Computed properties of Zr4PdNi (I422)

Zr4PdNi was modelled from Zr4CoNi (I422) by replacing Co by Pd.

How was it computed?
Structure relaxed by r2SCAN in our DFT code. Relaxed separately: the hybrid HSE06 (our DFT code) and PBEsol (our DFT code).

Computing times, on virtual CPUs of a shared AMD EPYC server
Method | k-points | One run
r2SCAN (our DFT code) | 9×9×9 | 79 s on 1 CPU
PBEsol (our DFT code) | 9×9×9 | 51 s on 1 CPU
mBEEF (VASP) | 9×9×9 | not given
r2SCAN (our DFT code, second run) | 9×9×9 | 40 s on 1 CPU
HSE06 (our DFT code) | 7×7×7 | 64 s on 6 CPUs
HSE12 (our DFT code) | 7×7×7 | 61 s on 6 CPUs
One run is the wall time to compute the 6-atom cell from scratch, at fixed geometry with those k-points, plus any analysis of its bands, orbitals and charges, which differs between methods.

The properties listed below are for a state with no moment on Ni. HSE06 tends to make a metal's bands too wide and its moments too large, so a GGA is often nearer to measurement. The density of states is a broadened average over interpolated bands, and can be 20% or more from the value at the Fermi level itself.

Where are the atoms?
The crystal is tetragonal (I422). Its primitive cell in JSON:
{"lattice_angstrom": [[-3.2997, 3.2997, 2.6517], [3.2997, -3.2997, 2.6517], [3.2997, 3.2997, -2.6517]], "species": ["Pd", "Ni", "Zr", "Zr", "Zr", "Zr"], "fractional": [[0.0, 0.0, 0.0], [0.5, 0.5, 0.0], [0.9105, 0.4105, 0.821], [0.4105, 0.5895, 0.5], [0.5895, 0.0895, 0.179], [0.0895, 0.9105, 0.5]]}

What is known of its stability?
At 0 K, PBEsol finds no imaginary vibration at the zone centre, though the hybrid HSE12 in our DFT code finds it unstable against strain.

What does the calculation predict?
Formation energy (eV/atom): r2SCAN gives −0.393, HSE06 gives −0.389, PBEsol gives −0.414
Volume per atom (Å³): r2SCAN gives 19.25, HSE06 gives 19.20, PBEsol gives 18.64
Bulk modulus (GPa): r2SCAN gives 127, PBEsol gives 133
Density of states at E_F (states/eV per atom): r2SCAN gives 1.02, HSE06 gives 0.73, PBEsol gives 1.11
Shear modulus (GPa): r2SCAN gives 11, PBEsol gives 22
Debye temperature from elasticity (K): r2SCAN gives 154, PBEsol gives 213

It has no band gap in r2SCAN, and the states at the Fermi level are mainly Zr d. It has none in HSE06 or HSE12 either.